Relaxed structures: Nb2O5

Biaxial strain was applied to Nb2O5 in the (010) plane. Positive strain is tensile. The atoms and the rest of the lattice relaxed, so that the only stress is the imposed one.

Nb2O5 (Pmm2), -1% biaxial strain in the (010) plane, relaxed in PBEsol (VASP):
{"group": "Pmm2", "cell": {"a": 3.77, "b": 7.362, "c": 6.122}, "sites": [["Nb", "1a", 0, 0, 0.4576], ["Nb", "1b", 0, 0.5, 0.5238], ["Nb", "2g", 0, 0.2528, 0.9961], ["O", "1a", 0, 0, 0.1101], ["O", "1b", 0, 0.5, 0.8578], ["O", "1c", 0.5, 0, 0.4205], ["O", "1d", 0.5, 0.5, 0.5634], ["O", "2g", 0, 0.167, 0.7074], ["O", "2g", 0, 0.2941, 0.3356], ["O", "2h", 0.5, 0.2842, 0.0315]]}

Nb2O5 (Pmm2), -0.5% biaxial strain in the (010) plane, relaxed in PBEsol (VASP):
{"group": "Pmm2", "cell": {"a": 3.789, "b": 7.338, "c": 6.153}, "sites": [["Nb", "1a", 0, 0, 0.4576], ["Nb", "1b", 0, 0.5, 0.5245], ["Nb", "2g", 0, 0.2525, 0.9956], ["O", "1a", 0, 0, 0.1118], ["O", "1b", 0, 0.5, 0.8582], ["O", "1c", 0.5, 0, 0.4236], ["O", "1d", 0.5, 0.5, 0.5625], ["O", "2g", 0, 0.1675, 0.7074], ["O", "2g", 0, 0.2945, 0.335], ["O", "2h", 0.5, 0.2815, 0.0299]]}

Nb2O5 (Pmm2), +0.5% biaxial strain in the (010) plane, relaxed in PBEsol (VASP):
{"group": "Pmm2", "cell": {"a": 3.827, "b": 7.291, "c": 6.215}, "sites": [["Nb", "1a", 0, 0, 0.4574], ["Nb", "1b", 0, 0.5, 0.5259], ["Nb", "2g", 0, 0.2519, 0.9947], ["O", "1a", 0, 0, 0.1153], ["O", "1b", 0, 0.5, 0.8588], ["O", "1c", 0.5, 0, 0.4293], ["O", "1d", 0.5, 0.5, 0.561], ["O", "2g", 0, 0.1685, 0.7076], ["O", "2g", 0, 0.2953, 0.3343], ["O", "2h", 0.5, 0.2765, 0.0266]]}

Nb2O5 (Pmm2), +1% biaxial strain in the (010) plane, relaxed in PBEsol (VASP):
{"group": "Pmm2", "cell": {"a": 3.846, "b": 7.268, "c": 6.246}, "sites": [["Nb", "1a", 0, 0, 0.4572], ["Nb", "1b", 0, 0.5, 0.5265], ["Nb", "2g", 0, 0.2515, 0.994], ["O", "1a", 0, 0, 0.1171], ["O", "1b", 0, 0.5, 0.8593], ["O", "1c", 0.5, 0, 0.4319], ["O", "1d", 0.5, 0.5, 0.5605], ["O", "2g", 0, 0.169, 0.7077], ["O", "2g", 0, 0.2955, 0.3341], ["O", "2h", 0.5, 0.2742, 0.0249]]}

Nb2O5 (Pmm2), +1% biaxial strain in the (010) plane, other dimensions held, relaxed in PBEsol (VASP):
{"group": "Pmm2", "cell": {"a": 3.846, "b": 7.314, "c": 6.246}, "sites": [["Nb", "1a", 0, 0, 0.4575], ["Nb", "1b", 0, 0.5, 0.5254], ["Nb", "2g", 0, 0.2513, 0.9936], ["O", "1a", 0, 0, 0.1172], ["O", "1b", 0, 0.5, 0.8596], ["O", "1c", 0.5, 0, 0.4324], ["O", "1d", 0.5, 0.5, 0.5599], ["O", "2g", 0, 0.1681, 0.7082], ["O", "2g", 0, 0.2958, 0.3344], ["O", "2h", 0.5, 0.2736, 0.0248]]}
